Y2PtAu (Amm2)

Y2PtAu was built from Y2PtCu (Amm2) by replacing Cu by Au.

Structure relaxed by r2SCAN in a DFT program. Relaxed separately: the hybrid HSE06.

Computing times, on virtual CPUs of a shared AMD EPYC server
Method | k-points | One run
r2SCAN | 9×11×11 | 2.2 min on 1 CPU
r2SCAN+SOC | 9×11×11 | 2.5 min on 2 CPUs
HSE06 | 7×9×9 | 1.7 min on 6 CPUs
One run is the wall time to compute the 4-atom cell from scratch, at fixed geometry with those k-points, plus any analysis of its bands, orbitals and charges, which differs between methods.

The plasma energy is the unscreened one, from the bands' slopes on the Fermi surface, which was sampled on a fine grid of its own, and not on the k-mesh. It is not the plasmon's energy, which is shifted by transitions between bands. Among metals that have been measured, Drude fits to optical data mostly come within 10% of such values for simple and noble metals. They are up to about 40% lower for transition metals and their compounds, and lower still for strongly correlated ones. The mean over directions is a root mean square. Spin-orbit coupling can matter with Au and Pt: in tests on metals with 5d elements, it lowered the plasma energy by 5% typically and 17% at most. The resistivity is only the part that phonons cause in a perfect, ordered crystal, by the Boltzmann equation with harmonic phonons and no thermal expansion. In tests, half of 74 compounds measured 1.1 to 2 times r2SCAN's value, or 1.2 to 2.1 times PBEsol's, in part from their defects. A quarter measured more, carbides often several times as much, and a few about a third less than was computed. Spin-orbit coupling is left out, and can matter with Au or Pt: in tests with Ta, W, Re, Ir and Pt, leaving it out put the resistivity 4 to 36% low. The mean over directions is the inverse of the mean conductivity, and is near a polycrystal's value. HSE06 tends to make a metal's bands too wide and its moments too large, so a GGA is often nearer to measurement.

data_Y2PtAu
_symmetry_space_group_name_H-M 'Amm2'
_symmetry_Int_Tables_number 38
_cell_length_a 4.563
_cell_length_b 3.772
_cell_length_c 10.657
_cell_angle_alpha 90
_cell_angle_beta 90
_cell_angle_gamma 90
loop_
_atom_site_label
_atom_site_fract_x
_atom_site_fract_y
_atom_site_fract_z
Au1 0.5 0 0.5532
Y1 0 0 0.0008
Y2 0.5 0 0.2767
Pt1 0 0 0.7273

At 0 K, r2SCAN finds no imaginary vibration in a supercell of 192 atoms.

Property | Method and value
Formation energy (eV/atom) | r2SCAN gives −1.170, HSE06 gives −1.158
Volume per atom (Å³) | r2SCAN gives 22.93, HSE06 gives 23.04
Resistivity from phonons at 300 K (mean over directions), in μΩ cm | r2SCAN gives 19.8
Drude plasma energy (mean over directions), in eV | r2SCAN gives 4.23

It has no band gap in r2SCAN. It has none in HSE06 either.